Crystal record: Fe3MnPt3Ni5 (Pmmm)

Fe3MnPt3Ni5 was derived from Fe3CoPt3Ni5 (Pmmm; itself made from Ni3Fe by substitution) by replacing Co by Mn.

Structure relaxed by PBEsol in a DFT program. Relaxed separately: the machine-learned potential MACE-MPA-0.

Computing times, on virtual CPUs of a shared Intel Xeon (Granite Rapids) server
Method | k-points | One run
PBEsol | 8×8×3 | 96 s on 8 CPUs
MACE-MPA-0 | n/a | under 1 s on 1 CPU
One run is the wall time to compute the 12-atom cell from scratch, at fixed geometry with those k-points, plus any analysis of its bands, orbitals and charges, which differs between methods.

The formation energy's elemental references include antiferromagnetic fcc Mn. Bulk Fe3MnPt3Ni5 was computed with parallel spins. At its relaxed geometry under PBEsol, the lower of two antiparallel starts ends within 15 meV per magnetic atom, so the true order is left open.

Method | Formation energy (eV/atom) | Spin moment per atom (μB) | Volume per atom (Å³) | Bulk modulus (GPa)
PBEsol | −0.122 | 1.39 | 12.14 | n/a
MACE-MPA-0 | −0.175 | n/a | 12.77 | 205

It has no band gap in PBEsol, and the states at the Fermi level are mainly Ni d and Fe d.

At 0 K, MACE-MPA-0 finds no imaginary vibration in a supercell of 48 atoms.

The crystal is orthorhombic (Pmmm). Its primitive cell in JSON:
{"lattice_angstrom": [[0.0, 3.6265, 0.0], [0.0, 0.0, 3.6692], [10.946, 0.0, 0.0]], "species": ["Fe", "Fe", "Fe", "Mn", "Ni", "Ni", "Ni", "Ni", "Ni", "Pt", "Pt", "Pt"], "fractional": [[0.0, 0.0, 0.8125], [0.0, 0.0, 0.5], [0.0, 0.0, 0.1875], [0.0, 0.5, 0.0], [0.0, 0.5, 0.6506], [0.5, 0.0, 0.6513], [0.0, 0.5, 0.3494], [0.5, 0.0, 0.3487], [0.5, 0.5, 0.5], [0.5, 0.5, 0.8164], [0.5, 0.0, 0.0], [0.5, 0.5, 0.1836]]}